Crystal record: TiTa2Ge6 (C222)

The starting structure is a calculated one from the Alexandria database (agm005824469).

We optimised the atoms and lattice with plane-wave r2SCAN in our DFT code, keeping the symmetry. For comparison we relaxed it with PBEsol (our DFT code) and the machine-learned potential PET-OMAD-S.

Computing times, on virtual CPUs of a shared AMD EPYC server
Method | k-points | One run
r2SCAN (our DFT code) | 8×8×5 | 2.6 min on 1 CPU
r2SCAN (VASP) | 8×8×5 | not given
PBEsol (our DFT code) | 8×8×5 | 81 s on 1 CPU
HSE06 (our DFT code) | 8×8×5 | 3.2 min on 8 CPUs
PET-OMAD-S | n/a | under 1 s on 1 CPU
PBEsol+DMFT (w2dynamics) | 8×8×6 | not given
One run is the wall time to compute the 9-atom cell from scratch, at fixed geometry with those k-points, plus any analysis of its bands, orbitals and charges, which differs between methods. DMFT's k-points and times are for primitive cells, which can have fewer atoms, and one run covers its bands and all the iterations of its loop.

The density of states is a broadened average over interpolated bands, and can be 20% or more from the value at the Fermi level itself.

{"space_group": "C222 (No. 21)", "abc_angstrom": [4.937, 8.575, 6.76], "angles": [90, 90, 90], "sites": [["Ti", "2a", 0, 0, 0], ["Ge", "4g", 0, 0.3393, 0], ["Ge", "8l", 0.2507, 0.0814, 0.3314], ["Ta", "4k", 0.25, 0.25, 0.6657]]}

Formation energy (eV/atom): r2SCAN gives −0.278, PBEsol gives −0.405, PET-OMAD-S gives −0.392
Volume per atom (Å³): r2SCAN gives 15.90, PBEsol gives 15.66, PET-OMAD-S gives 15.69
Bulk modulus (GPa): PBEsol gives 155, PET-OMAD-S gives 145
Density of states at E_F (states/eV per atom): r2SCAN gives 0.27, PBEsol gives 0.29
Shear modulus (GPa): PBEsol gives 116, PET-OMAD-S gives 100
Debye temperature from elasticity (K): PBEsol gives 448, PET-OMAD-S gives 417
Highest phonon at Γ (cm⁻¹): PBEsol gives 291, PET-OMAD-S gives 284

It has no band gap in r2SCAN, and the states at the Fermi level are mainly Ta d, Ti d and Ge p. It has none in HSE06 either. Dynamical mean-field theory (PBEsol+DMFT in w2dynamics; U = 3.7 eV and J = 0.57 eV on Ti d) describes the paramagnet at 600 K. Such results depend on U and J. The paramagnet is a Fermi liquid. It has a mass enhancement of 1.0 and no large unscreened d moment.

At 0 K, PBEsol finds no imaginary vibration at the zone centre.